Relaxed structures: Sr2RuAlO6

In Sr2RuAlO6, every O atom was replaced by S or Se. Each began in the structure of Sr2RuAlO6, and the atoms and the lattice relaxed within its symmetry.

Sr2RuAlO6 (Fm-3m), spin-polarized, not the ground state, relaxed in r2SCAN (VASP):
{"group": "Fm-3m", "cell": {"a": 7.707}, "sites": [["Al", "4a", 0, 0, 0], ["O", "24e", 0, 0, 0.2469], ["Ru", "4b", 0, 0, 0.5], ["Sr", "8c", 0.25, 0.25, 0.25]]}

Sr2RuAlO6 (Fm-3m), spin-polarized, not the ground state, relaxed in OFR2 (VASP):
{"group": "Fm-3m", "cell": {"a": 7.691}, "sites": [["Al", "4a", 0, 0, 0], ["O", "24e", 0, 0, 0.2468], ["Ru", "4b", 0, 0, 0.5], ["Sr", "8c", 0.25, 0.25, 0.25]]}

Sr2RuAlS6 (Fm-3m), unstable to distortion according to a learned potential, relaxed in PBEsol (VASP):
{"group": "Fm-3m", "cell": {"a": 9.325}, "sites": [["Al", "4a", 0, 0, 0], ["Ru", "4b", 0, 0, 0.5], ["S", "24e", 0, 0, 0.25], ["Sr", "8c", 0.25, 0.25, 0.25]]}

Sr2RuAlSe6 (Fm-3m), spin-polarized, unstable to distortion according to a learned potential, relaxed in PBEsol (VASP):
{"group": "Fm-3m", "cell": {"a": 9.849}, "sites": [["Al", "4a", 0, 0, 0], ["Ru", "4b", 0, 0, 0.5], ["Se", "24e", 0, 0, 0.2503], ["Sr", "8c", 0.25, 0.25, 0.25]]}

Sr2RuAlSe6 (Fm-3m), spin-polarized, unstable to distortion according to a learned potential, relaxed in OFR2 (VASP):
{"group": "Fm-3m", "cell": {"a": 9.866}, "sites": [["Al", "4a", 0, 0, 0], ["Ru", "4b", 0, 0, 0.5], ["Se", "24e", 0, 0, 0.2499], ["Sr", "8c", 0.25, 0.25, 0.25]]}
